Tetragonal Sr2Cu2InSi from first principles

Sr2Cu2InSi was built from Sr2Ir2InSi (P4mm) by replacing Ir by Cu.

Method
r2SCAN: meta-GGA DFT (our DFT code), gave the structure
HSE06: hybrid DFT (our DFT code), relaxed for itself

Computing times, on virtual CPUs of a shared AMD EPYC server
Method | k-points | One run
r2SCAN (our DFT code) | 9×9×5 | 54 s on 1 CPU
r2SCAN+SOC (our DFT code) | 9×9×5 | 1.7 min on 1 CPU
HSE06 (our DFT code) | 7×7×4 | 53 s on 4 CPUs
HSEsol+SOC (our DFT code) | 7×7×4 | 2.1 min on 12 CPUs
One run is the wall time to compute the 6-atom cell from scratch, at fixed geometry with those k-points, plus any analysis of its bands, orbitals and charges, which differs between methods.

The plasma energy is the unscreened one, from the bands' slopes on the Fermi surface, which was sampled on a fine grid of its own, and not on the k-mesh. It is not the plasmon's energy, which is shifted by transitions between bands. Among metals that have been measured, Drude fits to optical data mostly come within 10% of such values for simple and noble metals. They are up to about 40% lower for transition metals and their compounds, and lower still for strongly correlated ones. The mean over directions is a root mean square, and can be far from the value in any one direction: here the values in the basal plane and along c differ by a factor of up to 2.5. The resistivity is only the part that phonons cause in a perfect, ordered crystal, by the Boltzmann equation with harmonic phonons and no thermal expansion. In tests, half of 74 compounds measured 1.1 to 2 times r2SCAN's value, or 1.2 to 2.1 times PBEsol's, in part from their defects. A quarter measured more, carbides often several times as much, and a few about a third less than was computed. The mean over directions is the inverse of the mean conductivity, and is near a polycrystal's value. HSE06 tends to make a metal's bands too wide and its moments too large, so a GGA is often nearer to measurement.

Properties
Property | r2SCAN | HSE06
Formation energy (eV/atom) | −0.308 | −0.279
Volume per atom (Å³) | 24.01 | 24.44
Resistivity from phonons at 300 K (mean over directions), in μΩ cm | 29.7 | n/a
Drude plasma energy (mean over directions), in eV | 4.00 | n/a

It has no band gap in r2SCAN. It has none in HSE06 or HSEsol+SOC either. VdW-DF2 in the program VASP disagrees on the volume per atom, giving 26.16 Å³. Local-orbital rev-vdW-DF2 in the program CP2K has no result, as it failed a test of convergence.

Stability
At 0 K, r2SCAN finds no imaginary vibration in a supercell of 108 atoms.

Structure
The crystal is tetragonal (P4mm). Its primitive cell in JSON:
{"lattice_angstrom": [[4.4585, 0.0, 0.0], [0.0, 4.4585, 0.0], [0.0, 0.0, 7.246]], "species": ["Si", "Sr", "Sr", "In", "Cu", "Cu"], "fractional": [[0.5, 0.5, 0.8417], [0.0, 0.0, 0.9971], [0.5, 0.5, 0.3559], [0.0, 0.0, 0.4937], [0.5, 0.0, 0.7025], [0.0, 0.5, 0.7025]]}